Relaxed structures: Ca3BN3

In Ca3BN3, one N atom in 12 (next to 1 B) was replaced by C or Si. All runs used one cell of 28 atoms, in which the atoms and the lattice relaxed.

C substituting for N (next to 1 B) in Ca3BN3 (P4/mmm), 1 in 12, relaxed in PBEsol (Quantum ESPRESSO):
{"group": "I4mm", "cell": {"a": 7.019, "c": 16.225}, "sites": [["B", "2a", 0, 0, 0.2378], ["B", "2a", 0, 0, 0.7492], ["B", "4b", 0, 0.5, 0.254], ["C", "2a", 0, 0, 0.3257], ["Ca", "2a", 0, 0, 0.0018], ["Ca", "2a", 0, 0, 0.5007], ["Ca", "4b", 0, 0.5, 0.4999], ["Ca", "8c", 0.2471, 0.2471, 0.142], ["Ca", "8c", 0.2485, 0.2485, 0.3595], ["N", "2a", 0, 0, 0.1523], ["N", "2a", 0, 0, 0.6658], ["N", "2a", 0, 0, 0.8326], ["N", "4b", 0, 0.5, 0.1704], ["N", "4b", 0, 0.5, 0.3374], ["N", "8c", 0.2493, 0.2493, 0.5012]]}

Si substituting for N (next to 1 B) in Ca3BN3 (P4/mmm), 1 in 12, spin-polarized, relaxed in PBEsol (Quantum ESPRESSO):
{"group": "I4mm", "cell": {"a": 7.13, "c": 16.624}, "sites": [["B", "2a", 0, 0, 0.2133], ["B", "2a", 0, 0, 0.7474], ["B", "4b", 0, 0.5, 0.2574], ["Ca", "2a", 0, 0, 0.0005], ["Ca", "2a", 0, 0, 0.506], ["Ca", "4b", 0, 0.5, 0.0003], ["Ca", "8c", 0.236, 0.236, 0.865], ["Ca", "8c", 0.2478, 0.2478, 0.1416], ["N", "2a", 0, 0, 0.1337], ["N", "2a", 0, 0, 0.6662], ["N", "2a", 0, 0, 0.8293], ["N", "4b", 0, 0.5, 0.1754], ["N", "4b", 0, 0.5, 0.3394], ["N", "8c", 0.2497, 0.2497, 0.5025], ["Si", "2a", 0, 0, 0.3223]]}
